Computed properties of FeZr2O5 (Cmcm)

This crystal was derived from FeTi2O5 (Cmcm) by replacing Ti by Zr.

How was it computed?
r2SCAN: meta-GGA DFT (our DFT code), gave the structure
HSE06: hybrid DFT (our DFT code), relaxed for itself
PBEsol: plane-wave DFT (our DFT code), relaxed for itself

Computing times, on virtual CPUs of a shared AMD EPYC server
Method | k-points | One run
r2SCAN (our DFT code) | 7×7×3 | 87 s on 2 CPUs
PBEsol (our DFT code) | 7×7×3 | 96 s on 1 CPU
r2SCAN+rVV10 (our DFT code) | 7×7×3 | 44 s on 2 CPUs
HSE03 (our DFT code) | 4×4×2 | 92 s on 2 CPUs
HSE06 (our DFT code) | 4×4×2 | 91 s on 2 CPUs
PBEsol+DMFT (w2dynamics) | 10×10×4 | not given
One run is the wall time to compute the 16-atom cell from scratch, at fixed geometry with those k-points, plus any analysis of its bands, orbitals and charges, which differs between methods. Semilocal runs correct the energies, forces and stresses of HSE03 (our DFT code) and HSE06 (our DFT code) for a coarse k-mesh, and a single run's time leaves them out. DMFT's k-points and times are for primitive cells, which can have fewer atoms, and one run covers its bands and all the iterations of its loop.

The HSE06 k-mesh is coarse, which can put its gap about 0.05 eV off. Bulk FeZr2O5 was computed with parallel spins. At its relaxed geometry under PBEsol, one antiparallel start ends within 15 meV per magnetic atom, so the true order is left open.

What does the calculation predict?
Band gap (eV): r2SCAN gives 0.80, HSE06 gives 3.49, PBEsol gives 0.00
Formation energy (eV/atom): r2SCAN gives −3.044, HSE06 gives −3.047, PBEsol gives −2.746
Spin moment per atom (μB): r2SCAN gives 0.50, HSE06 gives 0.50, PBEsol gives 0.50
Volume per atom (Å³): r2SCAN gives 13.67, HSE06 gives 13.65, PBEsol gives 13.43
Bulk modulus (GPa): r2SCAN gives 163, PBEsol gives 155
Harmonic-mean electron mass (m_e): r2SCAN gives 3.934

In r2SCAN the valence edge is mainly Fe d; the conduction edge is mainly Fe d. Local-orbital LDA in the program CP2K has no result, as it didn't converge within the allowed steps. Dynamical mean-field theory (PBEsol+DMFT in w2dynamics; U = 7.2 eV and J = 0.82 eV on Fe d; a static U of 8 eV on O p) describes the paramagnet at 600 K. Such results depend on U and J, and a gap is typically 0.6 eV off. The paramagnet is an insulator, whose states are 93% Fe d just below the gap and 4% just above. It has a gap of about 2.1 eV and unscreened d moments of up to 3.9 μB.

What is known of its stability?
At 0 K, PBEsol finds no imaginary vibration at the zone centre.

Where are the atoms?
data_FeZr2O5
_symmetry_space_group_name_H-M 'Cmcm'
_symmetry_Int_Tables_number 63
_cell_length_a 3.997
_cell_length_b 10.407
_cell_length_c 10.516
_cell_angle_alpha 90
_cell_angle_beta 90
_cell_angle_gamma 90
loop_
_atom_site_label
_atom_site_fract_x
_atom_site_fract_y
_atom_site_fract_z
O1 0 0.2226 0.25
O2 0 0.0477 0.614
O3 0 0.6932 0.0645
Zr1 0 0.138 0.0686
Fe1 0 0.1836 0.75